Relaxed structures: Ru2Ga3

A uniaxial stress strained Ru2Ga3 along [100]. Positive strain is tensile. The atoms and the rest of the lattice relaxed, so that the only stress is the imposed one.

Ru2Ga3 (I4/mmm), relaxed in OFR2 (VASP):
{"group": "I4/mmm", "cell": {"a": 3.102, "c": 14.181}, "sites": [["Ga", "2a", 0, 0, 0], ["Ga", "4e", 0, 0, 0.1966], ["Ru", "4e", 0, 0, 0.3951]]}

Ru2Ga3 (I4/mmm), relaxed in r2SCAN+D3(BJ)-ATM+SOC (our DFT code):
{"group": "I4/mmm", "cell": {"a": 3.103, "c": 14.197}, "sites": [["Ga", "2a", 0, 0, 0], ["Ga", "4e", 0, 0, 0.1966], ["Ru", "4e", 0, 0, 0.3948]]}

Ru2Ga3 (I4/mmm), relaxed in HISS (our DFT code):
{"group": "I4/mmm", "cell": {"a": 3.084, "c": 14.205}, "sites": [["Ga", "2a", 0, 0, 0], ["Ga", "4e", 0, 0, 0.1958], ["Ru", "4e", 0, 0, 0.3943]]}

Ru2Ga3 (I4/mmm), relaxed in optB88-vdW (CP2K):
{"group": "I4/mmm", "cell": {"a": 3.16, "c": 14.533}, "sites": [["Ga", "2a", 0, 0, 0], ["Ga", "4e", 0, 0, 0.1953], ["Ru", "4e", 0, 0, 0.3958]]}

Ru2Ga3 (I4/mmm), -0.75% uniaxial strain along [100], relaxed in r2SCAN (our DFT code):
{"group": "Immm", "cell": {"a": 3.087, "b": 3.118, "c": 14.276}, "sites": [["Ga", "2a", 0, 0, 0], ["Ga", "4i", 0, 0, 0.1963], ["Ru", "4i", 0, 0, 0.3949]]}

Ru2Ga3 (I4/mmm), -0.75% uniaxial strain along [100], relaxed in PBEsol (our DFT code):
{"group": "Immm", "cell": {"a": 3.077, "b": 3.108, "c": 14.253}, "sites": [["Ga", "2a", 0, 0, 0], ["Ga", "4i", 0, 0, 0.1963], ["Ru", "4i", 0, 0, 0.3955]]}

Ru2Ga3 (I4/mmm), -0.75% uniaxial strain along [100], relaxed in r2SCAN+D3(BJ)-ATM+SOC (our DFT code):
{"group": "Immm", "cell": {"a": 3.08, "b": 3.111, "c": 14.229}, "sites": [["Ga", "2a", 0, 0, 0], ["Ga", "4i", 0, 0, 0.1965], ["Ru", "4i", 0, 0, 0.3949]]}

Ru2Ga3 (I4/mmm), -0.75% uniaxial strain along [100], relaxed in HISS (our DFT code):
{"group": "Immm", "cell": {"a": 3.061, "b": 3.091, "c": 14.239}, "sites": [["Ga", "2a", 0, 0, 0], ["Ga", "4i", 0, 0, 0.1957], ["Ru", "4i", 0, 0, 0.3944]]}

Ru2Ga3 (I4/mmm), +0.75% uniaxial strain along [100], relaxed in r2SCAN (our DFT code):
{"group": "Immm", "cell": {"a": 3.103, "b": 3.134, "c": 14.211}, "sites": [["Ga", "2a", 0, 0, 0], ["Ga", "4i", 0, 0, 0.1965], ["Ru", "4i", 0, 0, 0.3947]]}

Ru2Ga3 (I4/mmm), +0.75% uniaxial strain along [100], relaxed in PBEsol (our DFT code):
{"group": "Immm", "cell": {"a": 3.093, "b": 3.123, "c": 14.187}, "sites": [["Ga", "2a", 0, 0, 0], ["Ga", "4i", 0, 0, 0.1965], ["Ru", "4i", 0, 0, 0.3953]]}

Ru2Ga3 (I4/mmm), +0.75% uniaxial strain along [100], relaxed in r2SCAN+D3(BJ)-ATM+SOC (our DFT code):
{"group": "Immm", "cell": {"a": 3.096, "b": 3.126, "c": 14.166}, "sites": [["Ga", "2b", 0, 0.5, 0.5], ["Ga", "4j", 0, 0.5, 0.3033], ["Ru", "4j", 0, 0.5, 0.1053]]}

Ru2Ga3 (I4/mmm), +0.75% uniaxial strain along [100], relaxed in HISS (our DFT code):
{"group": "Immm", "cell": {"a": 3.077, "b": 3.107, "c": 14.173}, "sites": [["Ga", "2b", 0, 0.5, 0.5], ["Ga", "4j", 0, 0.5, 0.3041], ["Ru", "4j", 0, 0.5, 0.1059]]}

Ru2Ga3 (I4/mmm), +1.5% uniaxial strain along [100], relaxed in r2SCAN (our DFT code):
{"group": "Immm", "cell": {"a": 3.096, "b": 3.157, "c": 14.18}, "sites": [["Ga", "2a", 0, 0, 0], ["Ga", "4i", 0, 0, 0.1966], ["Ru", "4i", 0, 0, 0.3946]]}

Ru2Ga3 (I4/mmm), +1.5% uniaxial strain along [100], relaxed in PBEsol (our DFT code):
{"group": "Immm", "cell": {"a": 3.085, "b": 3.147, "c": 14.154}, "sites": [["Ga", "2b", 0, 0.5, 0.5], ["Ga", "4j", 0, 0.5, 0.3034], ["Ru", "4j", 0, 0.5, 0.1048]]}

Ru2Ga3 (I4/mmm), +1.5% uniaxial strain along [100], relaxed in rev-vdW-DF2 (VASP):
{"group": "Immm", "cell": {"a": 3.109, "b": 3.17, "c": 14.256}, "sites": [["Ga", "2b", 0, 0.5, 0.5], ["Ga", "4j", 0, 0.5, 0.3036], ["Ru", "4j", 0, 0.5, 0.1048]]}

Ru2Ga3 (I4/mmm), +1.5% uniaxial strain along [100], relaxed in OFR2 (VASP):
{"group": "Immm", "cell": {"a": 3.086, "b": 3.149, "c": 14.11}, "sites": [["Ga", "2b", 0, 0.5, 0.5], ["Ga", "4j", 0, 0.5, 0.3032], ["Ru", "4j", 0, 0.5, 0.1051]]}

Ru2Ga3 (I4/mmm), +1.5% uniaxial strain along [100], relaxed in r2SCAN+D3(BJ)-ATM+SOC (our DFT code):
{"group": "Immm", "cell": {"a": 3.088, "b": 3.149, "c": 14.135}, "sites": [["Ga", "2a", 0, 0, 0], ["Ga", "4i", 0, 0, 0.1968], ["Ru", "4i", 0, 0, 0.3946]]}

Ru2Ga3 (I4/mmm), +1.5% uniaxial strain along [100], relaxed in HISS (our DFT code):
{"group": "Immm", "cell": {"a": 3.07, "b": 3.13, "c": 14.141}, "sites": [["Ga", "2a", 0, 0, 0], ["Ga", "4i", 0, 0, 0.196], ["Ru", "4i", 0, 0, 0.394]]}

Ru2Ga3 (I4/mmm), +1.5% uniaxial strain along [100], relaxed in HSE06 (our DFT code):
{"group": "Immm", "cell": {"a": 3.086, "b": 3.146, "c": 14.235}, "sites": [["Ga", "2a", 0, 0, 0], ["Ga", "4i", 0, 0, 0.1956], ["Ru", "4i", 0, 0, 0.3944]]}

Ru2Ga3 (I4/mmm), +1.5% uniaxial strain along [100], relaxed in optB88-vdW (CP2K):
{"group": "Immm", "cell": {"a": 3.146, "b": 3.207, "c": 14.463}, "sites": [["Ga", "2b", 0, 0.5, 0.5], ["Ga", "4j", 0, 0.5, 0.3045], ["Ru", "4j", 0, 0.5, 0.1045]]}

Ru2Ga3 (I4/mmm), +1.5% uniaxial strain along [100], other dimensions held, relaxed in r2SCAN (our DFT code):
{"group": "Immm", "cell": {"a": 3.11, "b": 3.157, "c": 14.243}, "sites": [["Ga", "2b", 0, 0.5, 0.5], ["Ga", "4j", 0, 0.5, 0.3037], ["Ru", "4j", 0, 0.5, 0.1054]]}

Ru2Ga3 (I4/mmm), +1.5% uniaxial strain along [100], other dimensions held, relaxed in PBEsol (our DFT code):
{"group": "Immm", "cell": {"a": 3.1, "b": 3.147, "c": 14.219}, "sites": [["Ga", "2b", 0, 0.5, 0.5], ["Ga", "4j", 0, 0.5, 0.3037], ["Ru", "4j", 0, 0.5, 0.1048]]}

Ru2Ga3 (I4/mmm), +1.5% uniaxial strain along [100], other dimensions held, relaxed in r2SCAN+D3(BJ)-ATM+SOC (our DFT code):
{"group": "Immm", "cell": {"a": 3.103, "b": 3.149, "c": 14.198}, "sites": [["Ga", "2b", 0, 0.5, 0.5], ["Ga", "4j", 0, 0.5, 0.3034], ["Ru", "4j", 0, 0.5, 0.1054]]}

Ru2Ga3 (I4/mmm), +1.5% uniaxial strain along [100], other dimensions held, relaxed in HISS (our DFT code):
{"group": "Immm", "cell": {"a": 3.084, "b": 3.13, "c": 14.207}, "sites": [["Ga", "2a", 0, 0, 0], ["Ga", "4i", 0, 0, 0.1957], ["Ru", "4i", 0, 0, 0.394]]}
